Relaxed structures: Sr2SnTiO6

In Sr2SnTiO6 at 3 GPa, every Sr atom was replaced by Mg or Ba. Each began in the structure of Sr2SnTiO6, and the atoms and the lattice relaxed at 3 GPa within its symmetry.

Mg2SnTiO6 (P4/mmm), at 3 GPa, relaxed in PBEsol (GPAW):
{"group": "P4/mmm", "cell": {"a": 5.475, "c": 3.887}, "sites": [["Mg", "2f", 0, 0.5, 0], ["O", "1a", 0, 0, 0], ["O", "1c", 0.5, 0.5, 0], ["O", "4k", 0.2446, 0.2446, 0.5], ["Sn", "1d", 0.5, 0.5, 0.5], ["Ti", "1b", 0, 0, 0.5]]}

Ba2SnTiO6 (P4/mmm), at 3 GPa, relaxed in PBEsol (GPAW):
{"group": "P4/mmm", "cell": {"a": 5.691, "c": 4.041}, "sites": [["Ba", "2f", 0, 0.5, 0], ["O", "1a", 0, 0, 0], ["O", "1c", 0.5, 0.5, 0], ["O", "4k", 0.2437, 0.2437, 0.5], ["Sn", "1d", 0.5, 0.5, 0.5], ["Ti", "1b", 0, 0, 0.5]]}
